PdSnTe2 (P21/m)

This crystal was derived from PdPtTe2 (P21/m; itself made from PtTe by substitution) by replacing Pt by Sn.

Structure relaxed by PBEsol in the program VASP. Relaxed separately: the machine-learned potential PET-OMAD-S.

Computing times, on virtual CPUs of a shared server
Method | k-points | One run
PBEsol (VASP) | 6×9×6 | 2.5 min on 4 CPUs
r2SCAN+rVV10 (VASP) | 6×9×6 | 4.2 min on 6 CPUs
PET-OMAD-S | n/a | under 1 s on 1 CPU
One run is the wall time to compute the 8-atom cell from scratch, at fixed geometry with those k-points, plus any analysis of its bands, orbitals and charges, which differs between methods.

The density of states is a broadened average over interpolated bands, and can be 20% or more from the value at the Fermi level itself.

Method | Formation energy (eV/atom) | Volume per atom (Å³) | Bulk modulus (GPa) | Density of states within 0.4 eV of E_F (states/eV per atom)
PBEsol | −0.242 | 27.01 | n/a | 0.43
PET-OMAD-S | −0.237 | 27.04 | 37 | n/a

It has no band gap in PBEsol, and the states at the Fermi level are mainly Te p and Pd d.

At 0 K, PET-OMAD-S finds no imaginary vibration in a supercell of 32 atoms.

The crystal is monoclinic (P21/m). Its primitive cell in fractional coordinates:
a, b, c = 6.883, 4.45, 7.314 Å; α, β, γ = 90°, 105.28°, 90°
Pd 0.4139 0.75 0.8989
Pd 0.5861 0.25 0.1011
Te 0.6487 0.75 0.6434
Te 0.7646 0.75 0.2467
Te 0.2354 0.25 0.7533
Te 0.3513 0.25 0.3566
Sn 0.1544 0.75 0.1206
Sn 0.8456 0.25 0.8794